Computed properties of V3S4Te2 (P3m1)

V3S4Te2 was modelled from Mo3S4Te2 (P3m1) by replacing Mo by V.

Structure relaxed by r2SCAN+D3(BJ) in the program VASP. Also run on that structure: the hybrid HSE06+D3(BJ) (VASP).

Computing times, on virtual CPUs of a shared Intel Xeon server
Method | k-points | One run
r2SCAN+D3(BJ) (VASP) | 12×12×2 | not given
r2SCAN+D3(BJ) (GPAW) | 12×12×2 | 13 min on 8 CPUs
SCAN+rVV10 (VASP) | 12×12×2 | not given
r2SCAN (VASP) | 12×12×2 | not given
HSE06+D3(BJ) (VASP) | 12×12×2 | not given
PBEsol+DMFT (w2dynamics) | 12×12×2 | not given
One run is the wall time to compute the 9-atom cell from scratch, at fixed geometry with those k-points, plus any analysis of its bands, orbitals and charges, which differs between methods. HSE06+D3(BJ) (VASP) takes its exact exchange from every second k-point along each axis. DMFT's k-points and times are for primitive cells, which can have fewer atoms, and one run covers its bands and all the iterations of its loop.

A machine-learned potential finds that this structure, once disturbed, distorts and gains at least 16 meV per atom. r2SCAN+D3(BJ) tends to overstate a metal's moments. The formation energy's elemental references include the S8 molecule. HSE06+D3(BJ) tends to make a metal's bands too wide and its moments too large, so a GGA is often nearer to measurement. The density of states is a broadened average over interpolated bands, and can be 20% or more from the value at the Fermi level itself. The spins were started parallel, and another order may lie lower.

data_V3S4Te2
_symmetry_space_group_name_H-M 'P3m1'
_symmetry_Int_Tables_number 156
_cell_length_a 3.288
_cell_length_b 3.288
_cell_length_c 19.54
_cell_angle_alpha 90
_cell_angle_beta 90
_cell_angle_gamma 120
loop_
_atom_site_label
_atom_site_fract_x
_atom_site_fract_y
_atom_site_fract_z
S1 0 0 0.593
S2 0 0 0.7413
S3 0.3333 0.6667 0.2894
S4 0.3333 0.6667 0.4378
V1 0 0 0.0007
V2 0 0 0.3638
V3 0.3333 0.6667 0.6669
Te1 0.3333 0.6667 0.0961
Te2 0.3333 0.6667 0.9054

Formation energy (eV/atom): r2SCAN+D3(BJ) gives −0.785
Spin moment per atom (μB): r2SCAN+D3(BJ) gives 0.36, HSE06+D3(BJ) gives 0.37
Volume per atom (Å³): r2SCAN+D3(BJ) gives 20.32
Density of states at E_F (states/eV per atom): r2SCAN+D3(BJ) gives 0.34, HSE06+D3(BJ) gives 0.13

It has no band gap in r2SCAN+D3(BJ), and the states at the Fermi level are mainly V d. It has none in HSE06+D3(BJ) either. Local-orbital LDA in the program SIESTA disagrees on the density of states at E_F, giving 1.06 states/eV per atom. Rev-vdW-DF2 in the program VASP disagrees on the density of states at E_F, giving 0.69 states/eV per atom. LDA in the program GPAW has no result, as it didn't converge within the allowed steps. Dynamical mean-field theory (PBEsol+DMFT in w2dynamics; U = 4.9 eV and J = 0.64 eV on V d; a static U of 3 eV on S p and 2 eV on Te p) describes the paramagnet at 600 K. Such results depend on U and J, and some true Mott insulators stay metals. The paramagnet is a metal whose quasiparticles are damped, so its mass enhancement is rough. It has a mass enhancement of 1.6 and unscreened d moments of up to 0.8 μB.